Relaxed structures: Lu3Ru2Ge3

Films of Lu3Ru2Ge3 were cut with (010) or (110) faces. Each has the bulk's composition, and bare surfaces. The in-plane lattice was held at the bulk's, and all atoms relaxed.

Lu3Ru2Ge3 (Cmcm), relaxed in r2SCAN:
{"group": "Cmcm", "cell": {"a": 4.2, "b": 10.578, "c": 13.642}, "sites": [["Ge", "4c", 0, 0.1601, 0.25], ["Ge", "8f", 0, 0.1143, 0.5409], ["Lu", "4c", 0, 0.1482, 0.75], ["Lu", "8f", 0, 0.4222, 0.613], ["Ru", "8f", 0, 0.2873, 0.083]]}

Lu3Ru2Ge3 (Cmcm), relaxed in PBEsol:
{"group": "Cmcm", "cell": {"a": 4.179, "b": 10.5, "c": 13.516}, "sites": [["Ge", "4c", 0, 0.1599, 0.25], ["Ge", "8f", 0, 0.1132, 0.5411], ["Lu", "4c", 0, 0.1485, 0.75], ["Lu", "8f", 0, 0.4235, 0.6136], ["Ru", "8f", 0, 0.2866, 0.0832]]}

The (010) surface of Lu3Ru2Ge3 (Cmcm), 10.5 Å film, relaxed in r2SCAN:
32
Lattice="13.6399 0 0 0 4.2017 0 0 0 21.8944" pbc="T T F"
Lu 8.288 2.101 6.712
Lu 12.172 2.101 6.712
Ge 0.62 0 6.805
Ge 6.2 0 6.805
Lu 3.41 0 7.261
Ge 10.23 0 7.399
Ru 1.115 2.101 7.939
Ru 5.704 2.101 7.939
Ru 7.959 0 8.672
Ru 12.501 0 8.672
Ge 3.41 2.101 9.229
Lu 10.23 2.101 9.444
Ge 7.365 2.101 9.753
Ge 13.095 2.101 9.753
Lu 1.534 0 10.104
Lu 5.286 0 10.104
Lu 8.354 0 11.791
Lu 12.106 0 11.791
Ge 0.545 2.101 12.141
Ge 6.275 2.101 12.141
Lu 3.41 2.101 12.45
Ge 10.23 2.101 12.665
Ru 1.139 0 13.222
Ru 5.681 0 13.222
Ru 7.935 2.101 13.955
Ru 12.524 2.101 13.955
Ge 3.41 0 14.495
Lu 10.23 0 14.634
Ge 7.44 0 15.089
Ge 13.02 0 15.089
Lu 1.468 2.101 15.182
Lu 5.352 2.101 15.182

The (010) surface of Lu3Ru2Ge3 (Cmcm), 10.5 Å film, relaxed in PBEsol:
32
Lattice="13.516 0 0 0 4.1788 0 0 0 21.8944" pbc="T T F"
Lu 8.211 2.089 6.736
Lu 12.063 2.089 6.736
Ge 0.614 0 6.811
Ge 6.144 0 6.811
Lu 3.379 0 7.299
Ge 10.137 0 7.433
Ru 1.11 2.089 7.959
Ru 5.648 2.089 7.959
Ru 7.883 0 8.677
Ru 12.391 0 8.677
Ge 3.379 2.089 9.254
Lu 10.137 2.089 9.463
Ge 7.3 2.089 9.77
Ge 12.975 2.089 9.77
Lu 1.529 0 10.129
Lu 5.229 0 10.129
Lu 8.287 0 11.765
Lu 11.987 0 11.765
Ge 0.542 2.089 12.124
Ge 6.217 2.089 12.124
Lu 3.379 2.089 12.431
Ge 10.137 2.089 12.641
Ru 1.125 0 13.217
Ru 5.633 0 13.217
Ru 7.868 2.089 13.936
Ru 12.406 2.089 13.936
Ge 3.379 0 14.461
Lu 10.137 0 14.595
Ge 7.372 0 15.083
Ge 12.902 0 15.083
Lu 1.453 2.089 15.158
Lu 5.305 2.089 15.158

The (110) surface of Lu3Ru2Ge3 (Cmcm), 7.8 Å film, relaxed in r2SCAN:
32
Lattice="13.6399 0 0 0 5.6897 0 0 0 20.1725" pbc="T T F"
Lu 8.069 5.426 6.648
Lu 12.391 5.426 6.648
Ru 1.138 4.152 7.287
Ru 5.681 4.152 7.287
Ge 7.36 2.44 7.422
Ge 13.1 2.44 7.422
Ge 3.41 3.299 7.484
Lu 10.23 2.815 7.885
Ge 0.561 0.29 8.725
Ge 6.259 0.29 8.725
Ge 10.23 5.596 8.676
Lu 3.41 0.367 8.814
Ru 8.083 4.187 9.089
Ru 12.377 4.187 9.089
Lu 1.521 3.2 9.793
Lu 5.299 3.2 9.793
Lu 8.341 1.47 10.379
Lu 12.119 1.47 10.379
Ru 1.263 0.482 11.083
Ru 5.557 0.482 11.083
Lu 10.23 4.302 11.358
Ge 7.381 4.379 11.448
Ge 13.079 4.379 11.448
Ge 3.41 4.763 11.496
Lu 3.41 1.855 12.287
Ge 10.23 1.37 12.688
Ge 0.54 2.23 12.751
Ge 6.28 2.23 12.751
Ru 7.958 0.517 12.886
Ru 12.501 0.517 12.886
Lu 1.249 4.933 13.524
Lu 5.571 4.933 13.524

The (110) surface of Lu3Ru2Ge3 (Cmcm), 7.8 Å film, relaxed in PBEsol:
32
Lattice="13.516 0 0 0 5.6507 0 0 0 20.1725" pbc="T T F"
Lu 8.025 5.376 6.656
Lu 12.249 5.376 6.656
Ru 1.123 4.136 7.291
Ru 5.635 4.136 7.291
Ge 7.291 2.408 7.447
Ge 12.983 2.408 7.447
Ge 3.379 3.246 7.461
Lu 10.137 2.796 7.916
Ge 0.542 0.307 8.73
Ge 6.216 0.307 8.73
Ge 10.137 5.573 8.731
Lu 3.379 0.338 8.769
Ru 8.008 4.168 9.096
Ru 12.266 4.168 9.096
Lu 1.514 3.16 9.767
Lu 5.244 3.16 9.767
Lu 8.272 1.478 10.405
Lu 12.002 1.478 10.405
Ru 1.25 0.469 11.076
Ru 5.508 0.469 11.076
Ge 7.3 4.33 11.442
Lu 10.137 4.3 11.403
Ge 12.974 4.33 11.442
Ge 3.379 4.715 11.442
Lu 3.379 1.841 12.256
Ge 10.137 1.391 12.712
Ge 0.533 2.23 12.726
Ge 6.225 2.23 12.726
Ru 7.881 0.501 12.882
Ru 12.393 0.501 12.882
Lu 1.267 4.912 13.516
Lu 5.491 4.912 13.516
